Relaxed structures: AlB4N5

Biaxial strain was applied to AlB4N5 in the (001) plane. Positive strain is tensile. The atoms and the rest of the lattice relaxed, so that the only stress is the imposed one.

AlB4N5 (Imm2), -1% biaxial strain in the (001) plane, relaxed in r2SCAN (VASP):
{"group": "Imm2", "cell": {"a": 2.631, "b": 13.265, "c": 3.794}, "sites": [["Al", "2a", 0, 0, 0.9976], ["B", "4d", 0, 0.204, 0.0095], ["B", "4d", 0, 0.3937, 0.9978], ["N", "2b", 0, 0.5, 0.1826], ["N", "4d", 0, 0.1138, 0.2658], ["N", "4d", 0, 0.3002, 0.2618]]}

AlB4N5 (Imm2), -1% biaxial strain in the (001) plane, relaxed in PBEsol (VASP):
{"group": "Imm2", "cell": {"a": 2.624, "b": 13.266, "c": 3.79}, "sites": [["Al", "2a", 0, 0, 0.9988], ["B", "4d", 0, 0.2043, 0.0089], ["B", "4d", 0, 0.3935, 0.9978], ["N", "2b", 0, 0.5, 0.1794], ["N", "4d", 0, 0.1146, 0.2668], ["N", "4d", 0, 0.3002, 0.2624]]}

AlB4N5 (Imm2), +1% biaxial strain in the (001) plane, relaxed in r2SCAN (VASP):
{"group": "Imm2", "cell": {"a": 2.684, "b": 13.533, "c": 3.747}, "sites": [["Al", "2a", 0, 0, 0.9991], ["B", "4d", 0, 0.2042, 0.0099], ["B", "4d", 0, 0.3932, 0.9977], ["N", "2b", 0, 0.5, 0.1833], ["N", "4d", 0, 0.1142, 0.265], ["N", "4d", 0, 0.2999, 0.2612]]}

AlB4N5 (Imm2), +1% biaxial strain in the (001) plane, relaxed in PBEsol (VASP):
{"group": "Imm2", "cell": {"a": 2.677, "b": 13.534, "c": 3.74}, "sites": [["Al", "2a", 0, 0, 0.9994], ["B", "4d", 0, 0.2045, 0.9908], ["B", "4d", 0, 0.393, 0.0022], ["N", "2b", 0, 0.5, 0.8202], ["N", "4d", 0, 0.1149, 0.734], ["N", "4d", 0, 0.2999, 0.7381]]}

AlB4N5 (Imm2), +2% biaxial strain in the (001) plane, relaxed in r2SCAN (VASP):
{"group": "Imm2", "cell": {"a": 2.71, "b": 13.667, "c": 3.722}, "sites": [["Al", "2a", 0, 0, 0], ["B", "4d", 0, 0.2042, 0.0101], ["B", "4d", 0, 0.3929, 0.9977], ["N", "2b", 0, 0.5, 0.1837], ["N", "4d", 0, 0.1143, 0.2645], ["N", "4d", 0, 0.2997, 0.2609]]}

AlB4N5 (Imm2), +2% biaxial strain in the (001) plane, relaxed in PBEsol (VASP):
{"group": "Imm2", "cell": {"a": 2.704, "b": 13.668, "c": 3.715}, "sites": [["Al", "2a", 0, 0, 0.9984], ["B", "4d", 0, 0.2045, 0.9907], ["B", "4d", 0, 0.3927, 0.0023], ["N", "2b", 0, 0.5, 0.82], ["N", "4d", 0, 0.1151, 0.7345], ["N", "4d", 0, 0.2997, 0.7383]]}

AlB4N5 (Imm2), +2% biaxial strain in the (001) plane, other dimensions held, relaxed in r2SCAN (VASP):
{"group": "Imm2", "cell": {"a": 2.71, "b": 13.667, "c": 3.77}, "sites": [["Al", "2a", 0, 0, 0.9984], ["B", "4d", 0, 0.2041, 0.0105], ["B", "4d", 0, 0.3931, 0.9977], ["N", "2b", 0, 0.5, 0.1841], ["N", "4d", 0, 0.1141, 0.2646], ["N", "4d", 0, 0.2998, 0.261]]}

AlB4N5 (Imm2), +2% biaxial strain in the (001) plane, other dimensions held, relaxed in PBEsol (VASP):
{"group": "Imm2", "cell": {"a": 2.704, "b": 13.668, "c": 3.766}, "sites": [["Al", "2a", 0, 0, 0.9998], ["B", "4d", 0, 0.2044, 0.0098], ["B", "4d", 0, 0.3929, 0.9977], ["N", "2b", 0, 0.5, 0.1804], ["N", "4d", 0, 0.1148, 0.2657], ["N", "4d", 0, 0.2998, 0.2617]]}
